Crystal record: ScTiAg4Al2 (P4/mmm)

ScTiAg4Al2 was modelled from ScTiCu4Al2 (P4/mmm) by replacing Cu by Ag.

How was it computed?
Structure relaxed by r2SCAN in a DFT program. Relaxed separately: PBEsol and the machine-learned potential PET-OMat-S.

Computing times, on virtual CPUs of a shared Intel Xeon server
Method | k-points | One run
r2SCAN | 9×9×6 | 2 min on 1 CPU
PBEsol | 9×9×6 | 76 s on 1 CPU
r2SCAN+rVV10 | 9×9×6 | 74 s on 1 CPU
HSE06 | 7×7×5 | 2 min on 6 CPUs
PET-OMat-S | n/a | under 1 s on 1 CPU
One run is the wall time to compute the 8-atom cell from scratch, at fixed geometry with those k-points, plus any analysis of its bands, orbitals and charges, which differs between methods.

The resistivity is only the part that phonons cause in a perfect, ordered crystal, by the Boltzmann equation with harmonic phonons and no thermal expansion. In tests, half of 74 compounds measured 1.1 to 2 times r2SCAN's value, or 1.2 to 2.1 times PBEsol's, in part from their defects. A quarter measured more, carbides often several times as much, and a few about a third less than was computed. The mean over directions is the inverse of the mean conductivity, and is near a polycrystal's value.

Where are the atoms?
The crystal is tetragonal (P4/mmm). Its primitive cell in POSCAR format:
ScTiAg4Al2
1.0
4.5707 0 0
0 4.5707 0
0 0 6.5092
Al Sc Ti Ag
2 1 1 4
Direct
0 0 0.5
0.5 0.5 0
0 0 0
0.5 0.5 0.5
0 0.5 0.2577
0 0.5 0.7423
0.5 0 0.2577
0.5 0 0.7423

What does the calculation predict?
Formation energy (eV/atom): r2SCAN gives −0.211, PBEsol gives −0.257, PET-OMat-S gives −0.218
Volume per atom (Å³): r2SCAN gives 17.00, PBEsol gives 16.65, PET-OMat-S gives 17.33
Resistivity from phonons at 300 K (mean over directions), in μΩ cm: r2SCAN gives 19.9, PBEsol gives 21.0
Bulk modulus (GPa): PBEsol gives 119, PET-OMat-S gives 102

It has no band gap in r2SCAN. It has none in HSE06 either.

What is known of its stability?
At 0 K, r2SCAN finds no imaginary vibration in a supercell of 144 atoms.